Magnetic moments of Sm3GeNiS7 (P63)

The starting structure is that of Gd3CuGeS7 (P63), with Gd replaced by Sm, and Cu replaced by Ni.

Method
VASP relaxed the atoms and the lattice in PBE, with PBE PAW potentials (S, Ni_pv, Ge_d, Sm_3), a 520 eV cutoff, Gaussian smearing of 0.05 eV and 3×3×4 k-points along the computed cell's own vectors. The spins are collinear and spin–orbit coupling is left out, so no moment has an orbital part. An atom's moment is the part within a sphere round it, so the atoms' moments needn't add up to the cell's. In a test, such moments on V to Ni lay typically 0.2 to 0.4 μB from measured ordered moments. In a test, a search of spin orders like the one below ended with antiparallel spins for three in four known antiferromagnets, and with parallel ones for seven in eight ferromagnets.

Computing times, on virtual CPUs of a shared server
Method | k-points | Work | Runs | Total CPU time
PBE (VASP) | 3×3×4 | 1 cell of 24 atoms, relaxed | 6 | 3.2 h
A total includes any relaxation, mostly from another method's geometry, and further runs for band edges, spin states, other properties or references, whose cells and meshes can differ.

The 4f electrons of Sm are frozen in the core, as in Sm³⁺, so no computed moment includes theirs. By Hund's rules the free ion has 0.71 μB, from spin and orbit together, and a crystal's field can lower that. The PBE formation energy is against the pure elements, each relaxed by the same method. It includes the fitted corrections of Wang et al. (2021) that the Materials Project uses: −0.503 eV for each S. In a test on known compounds, such values lay typically 0.05 eV per atom from measured enthalpies, and over 0.18 in one case of ten. It doesn't show whether the crystal is stable against other compounds.

Results
Net spin moment of the 24-atom cell, without the 4f electrons of Sm: PBE gives 2.00 μB
Formation energy: PBE gives −1.703 eV/atom
Volume: PBE gives 21.26 Å³ per atom

In PBE the state given has parallel spins, and no gap or one of under 0.1 eV. Its spins started with sizes of 1 μB on Ni. The crystal was first relaxed from a start with parallel spins, and one other pattern of signs was then tried at that geometry. The first state is the one given. The other had antiparallel spins that cancel, and lay 98 meV per atom of Ni above it. An order that wasn't tried may lie lower. The relaxation kept the symmetry of the atoms and their starting spins. Any distortions of under 0.02 Å were then averaged out.

Structure
The crystal is hexagonal (P63). Its 24-atom cell in POSCAR format:
Sm3GeNiS7
1.0
10.1013 0 0
-5.0507 8.748 0
0 0 5.7743
S Ni Ge Sm
14 2 2 6
Direct
0.2508 0.0889 0.7288
0.7492 0.9111 0.2288
0.1619 0.2508 0.2288
0.0889 0.8381 0.2288
0.8978 0.4827 0.9853
0.8381 0.7492 0.7288
0.5848 0.1022 0.9853
0.6667 0.3333 0.4474
0.4827 0.5848 0.4853
0.9111 0.1619 0.7288
0.3333 0.6667 0.9474
0.5173 0.4152 0.9853
0.1022 0.5173 0.4853
0.4152 0.8978 0.4853
0 0 0.2206
0 0 0.7206
0.3333 0.6667 0.3271
0.6667 0.3333 0.8271
0.1253 0.7697 0.7445
0.3556 0.1253 0.2445
0.8747 0.2303 0.2445
0.2303 0.3556 0.7445
0.6444 0.8747 0.7445
0.7697 0.6444 0.2445

Spin moments in μB, without the 4f electrons of Sm, in the same order of atoms:
PBE: 0.04 0.04 0.04 0.04 0.01 0.04 0.01 0.00 0.01 0.04 0.00 0.01 0.01 0.01 0.76 0.76 0.00 0.00 0.00 0.00 0.00 0.00 0.00 0.00